Relaxed structures: NbSeI3

In NbSeI3, one Se atom in 8 was replaced by Cl or Sb. All runs used one cell of 40 atoms, in which the atoms and the lattice relaxed.

NbSeI3 (C2/c), relaxed in r2SCAN+D3(BJ) (our DFT code):
{"group": "C2/c", "cell": {"a": 7.14, "b": 14.056, "c": 13.748, "beta": 99.53}, "sites": [["I", "8f", 0.1271, 0.3529, 0.409], ["I", "8f", 0.1558, 0.1012, 0.0338], ["I", "8f", 0.2456, 0.445, 0.6919], ["Nb", "8f", 0.0679, 0.0612, 0.6568], ["Se", "8f", 0.1533, 0.1916, 0.795]]}

NbSeI3 (started in C2/c), relaxed in rVV10 (our DFT code) (doubtful: it relaxed to a cell whose proportions differ from the given one's by over 8%):
{"group": "P-1", "cell": {"a": 7.1, "b": 7.836, "c": 13.923, "alpha": 85.51, "beta": 80.04, "gamma": 63.07}, "sites": [["I", "2i", 0.0584, 0.2052, 0.4657], ["I", "2i", 0.2019, 0.1138, 0.191], ["I", "2i", 0.2261, 0.301, 0.9105], ["I", "2i", 0.2636, 0.7949, 0.9656], ["I", "2i", 0.3157, 0.8863, 0.691], ["I", "2i", 0.473, 0.3009, 0.5895], ["Nb", "2i", 0.006, 0.124, 0.8433], ["Nb", "2i", 0.13, 0.876, 0.3433], ["Se", "2i", 0.0345, 0.6111, 0.2955], ["Se", "2i", 0.3543, 0.6112, 0.2045]]}

Cl substituting for Se in NbSeI3 (C2/c), 1 in 8, spin-polarized, relaxed in r2SCAN+D3(BJ) (our DFT code):
40
Lattice="-3.5859 6.9893 0.0034 10.7527 6.9865 -0.0284 -5.0094 0.0102 -13.5692" pbc="T T T"
I -0.409 5.526 -13.154
I -7.595 5.662 -13.093
I 1.036 8.99 -12.453
I -2.592 2.166 -12.272
Nb -1.255 7.801 -11.457
Nb 5.834 7.957 -11.462
Se 3.869 9.511 -10.954
I -3.643 6.204 -10.932
I 3.524 6.175 -10.946
Se -2.88 9.667 -10.772
Se -0.882 9.624 -9.576
Cl -4.477 2.566 -9.454
I 3.276 13.248 -9.453
I -0.227 6.169 -9.419
Nb 4.5 7.931 -8.957
Nb -2.596 7.819 -8.893
I -1.278 2.042 -7.985
I 2.172 9.099 -7.991
I 3.61 5.635 -7.276
I -3.486 5.531 -7.226
I 5.663 8.469 -6.356
I -1.39 8.37 -6.326
I 3.553 11.999 -5.598
I -0.006 4.892 -5.522
Nb 4.794 6.166 -4.697
Nb -2.331 6.127 -4.647
I -1.119 0.789 -4.196
I 2.408 7.775 -4.18
Se 3.123 4.314 -4.045
Se 6.723 11.298 -4.008
Se 5.118 4.316 -2.843
Se -2.053 4.313 -2.749
I -1.337 7.774 -2.606
I 5.794 7.777 -2.635
Nb 3.424 6.13 -2.155
Nb -3.733 6.164 -2.123
I 1.092 4.932 -1.262
I 4.681 11.956 -1.253
I 9.715 8.443 -0.512
I 2.529 8.392 -0.447

Cl substituting for Se in NbSeI3 (C2/c), 1 in 8, spin-polarized, relaxed in rVV10 (our DFT code) (doubtful: it relaxed to a cell whose proportions differ from the given one's by over 8%):
40
Lattice="-3.5635 6.9448 0.0171 10.7024 6.9507 -0.072 -4.9299 0.0082 -13.7067" pbc="T T T"
I -0.327 5.47 -13.302
I -7.469 5.605 -13.211
I 1.073 8.992 -12.635
I -2.488 2.196 -12.426
Nb -1.197 7.768 -11.599
Nb 5.861 7.939 -11.615
I 3.534 6.119 -11.093
Se 3.892 9.524 -11.097
I -3.61 6.128 -11.045
Se -2.878 9.634 -10.898
Se -0.811 9.61 -9.676
I 3.343 13.138 -9.571
Cl -4.336 2.571 -9.522
I -0.157 6.108 -9.526
Nb 4.524 7.914 -9.077
Nb -2.552 7.775 -8.977
I 2.172 9.103 -8.082
I -1.247 2.075 -8.034
I 3.595 5.593 -7.382
I -3.465 5.464 -7.303
I -1.309 8.326 -6.387
I 5.706 8.447 -6.445
I 3.604 11.892 -5.696
I 0.05 4.809 -5.604
Nb 4.797 6.123 -4.774
Nb -2.299 6.074 -4.692
I -1.128 0.811 -4.251
I 2.388 7.753 -4.255
Se 3.094 4.244 -4.116
Se 6.656 11.198 -4.086
Se 5.158 4.257 -2.89
Se -1.995 4.241 -2.769
I 5.802 7.764 -2.676
I -1.292 7.749 -2.621
Nb 3.412 6.08 -2.197
Nb -3.709 6.114 -2.128
I 1.061 4.849 -1.273
I 4.631 11.848 -1.264
I 9.637 8.421 -0.561
I 2.461 8.352 -0.477

Cl substituting for Se in NbSeI3 (C2/c), 1 in 8, spin-polarized, relaxed in HSE06+D3 (VASP):
40
Lattice="-3.6411 7.1528 -0.0231 10.8262 7.1028 0.0463 -5.1499 0.0293 -13.5161" pbc="T T T"
I -0.556 5.697 -13.081
I -7.8 5.857 -13.059
I 0.917 9.132 -12.39
I -2.737 2.174 -12.242
Nb -1.375 7.966 -11.396
Nb 5.782 8.092 -11.353
I -3.738 6.391 -10.869
I 3.478 6.352 -10.843
Se 3.807 9.629 -10.848
Se -2.981 9.829 -10.69
Cl -4.623 2.581 -9.464
Se -0.98 9.771 -9.542
I -0.354 6.342 -9.385
I 3.139 13.564 -9.384
Nb 4.452 8.073 -8.863
Nb -2.69 7.987 -8.848
I -1.322 2.013 -7.91
I 2.141 9.231 -7.9
I -3.555 5.703 -7.194
I 3.579 5.792 -7.204
I -1.484 8.514 -6.301
I 5.61 8.6 -6.281
I 3.457 12.324 -5.569
I -0.082 5.067 -5.514
Nb -2.396 6.275 -4.635
Nb 4.762 6.3 -4.643
I -1.104 0.759 -4.157
I 2.414 7.91 -4.112
Se 3.083 4.473 -3.984
Se 6.749 11.569 -3.91
Se -2.106 4.479 -2.754
Se 5.079 4.451 -2.821
I -1.414 7.911 -2.613
I 5.767 7.883 -2.597
Nb -3.785 6.313 -2.128
Nb 3.413 6.266 -2.112
I 1.087 5.102 -1.213
I 4.704 12.259 -1.195
I 2.558 8.524 -0.417
I 9.81 8.543 -0.438

Sb substituting for Se in NbSeI3 (C2/c), 1 in 8, spin-polarized, relaxed in r2SCAN+D3(BJ) (our DFT code):
40
Lattice="-3.6103 7.0697 0.0153 10.7555 7.0308 0.0197 -5.0542 -0.0195 -13.5855" pbc="T T T"
I -7.64 5.577 -13.138
I -0.485 5.593 -13.124
I 0.961 9.089 -12.422
I -2.681 2.115 -12.125
Nb 5.736 7.736 -11.464
Nb -1.31 7.901 -11.457
I 3.364 6.238 -10.962
I -3.746 6.365 -10.95
Se 4.241 9.727 -10.814
Se -2.899 9.795 -10.74
Se -0.895 9.704 -9.561
Sb -4.346 2.855 -9.525
I -0.342 6.235 -9.415
I 3.196 13.213 -9.388
Nb -2.639 7.926 -8.895
Nb 4.522 7.866 -8.928
I 2.148 9.072 -8.053
I -1.366 2.041 -7.976
I 3.6 5.593 -7.215
I -3.567 5.656 -7.212
I 5.673 8.482 -6.353
I -1.469 8.48 -6.315
I -0.056 4.995 -5.548
I 3.509 12.059 -5.52
Nb 4.776 6.165 -4.658
Nb -2.379 6.2 -4.639
I -1.144 0.764 -4.176
I 2.408 7.823 -4.168
Se 3.069 4.356 -3.986
Se 6.689 11.391 -3.98
Se 5.059 4.334 -2.779
Se -2.086 4.354 -2.78
I -1.377 7.827 -2.583
I 5.78 7.799 -2.612
Nb -3.774 6.187 -2.116
Nb 3.391 6.186 -2.118
I 1.067 4.978 -1.204
I 4.643 12.028 -1.221
I 9.696 8.428 -0.457
I 2.491 8.482 -0.433

Sb substituting for Se in NbSeI3 (C2/c), 1 in 8, spin-polarized, relaxed in rVV10 (our DFT code) (doubtful: it relaxed to a cell whose proportions differ from the given one's by over 8%):
40
Lattice="-3.5884 7.0367 0.0353 10.6895 6.9978 -0.0287 -4.9585 -0.0244 -13.707" pbc="T T T"
I -0.394 5.536 -13.25
I -7.501 5.523 -13.228
I 1.036 9.086 -12.59
I -2.57 2.133 -12.275
Nb 5.766 7.712 -11.618
Nb -1.243 7.871 -11.575
I 3.369 6.182 -11.111
I -3.707 6.327 -11.059
Se 4.226 9.713 -10.972
Se -2.86 9.792 -10.847
Se -0.783 9.697 -9.652
Sb -4.259 2.914 -9.58
I -0.266 6.177 -9.499
I 3.261 13.137 -9.484
Nb 4.539 7.839 -9.049
Nb -2.574 7.906 -8.972
I 2.15 9.083 -8.124
I -1.324 2.094 -8.02
I 3.581 5.545 -7.324
I -3.552 5.625 -7.271
I -1.383 8.457 -6.358
I 5.704 8.455 -6.434
I 0.002 4.922 -5.624
I 3.542 11.943 -5.609
Nb 4.769 6.114 -4.73
Nb -2.337 6.158 -4.67
I -1.149 0.781 -4.222
I 2.381 7.804 -4.235
Se 3.018 4.289 -4.051
Se 6.625 11.293 -4.056
Se -2.013 4.29 -2.786
Se 5.079 4.265 -2.823
I 5.783 7.778 -2.655
I -1.329 7.812 -2.581
Nb 3.37 6.137 -2.154
Nb -3.745 6.139 -2.114
I 1.031 4.894 -1.198
I 4.582 11.923 -1.233
I 9.6 8.401 -0.514
I 2.428 8.454 -0.459

Sb substituting for Se in NbSeI3 (C2/c), 1 in 8, spin-polarized, relaxed in HSE06+D3 (VASP):
40
Lattice="-3.7009 7.242 -0.0079 10.7986 7.0861 0.0967 -5.1957 0.0171 -13.55" pbc="T T T"
I -0.67 5.749 -13.065
I -7.894 5.796 -13.131
I 0.816 9.199 -12.379
I -2.796 2.119 -12.084
Nb 5.653 7.835 -11.367
Nb -1.456 8.05 -11.41
I 3.282 6.378 -10.853
I -3.876 6.539 -10.899
Se 4.192 9.834 -10.693
Se -3.016 9.948 -10.68
Sb -4.427 2.865 -9.519
Se -1.015 9.826 -9.536
I -0.51 6.386 -9.391
I 2.987 13.476 -9.336
Nb -2.774 8.083 -8.864
Nb 4.453 7.975 -8.837
I 2.088 9.163 -7.978
I -1.413 2.003 -7.947
I -3.692 5.824 -7.198
I 3.538 5.722 -7.136
I -1.608 8.616 -6.306
I 5.609 8.567 -6.284
I -0.194 5.167 -5.543
I 3.349 12.357 -5.478
Nb 4.716 6.27 -4.599
Nb -2.507 6.353 -4.642
I -1.135 0.757 -4.148
I 2.391 7.935 -4.103
Se 3.002 4.49 -3.92
Se 6.596 11.634 -3.886
Se -2.222 4.522 -2.801
Se 4.989 4.444 -2.748
I 5.728 7.877 -2.569
I -1.493 7.958 -2.604
Nb 3.351 6.3 -2.073
Nb -3.879 6.361 -2.126
I 1.024 5.141 -1.16
I 4.582 12.305 -1.148
I 9.771 8.488 -0.379
I 2.498 8.592 -0.402
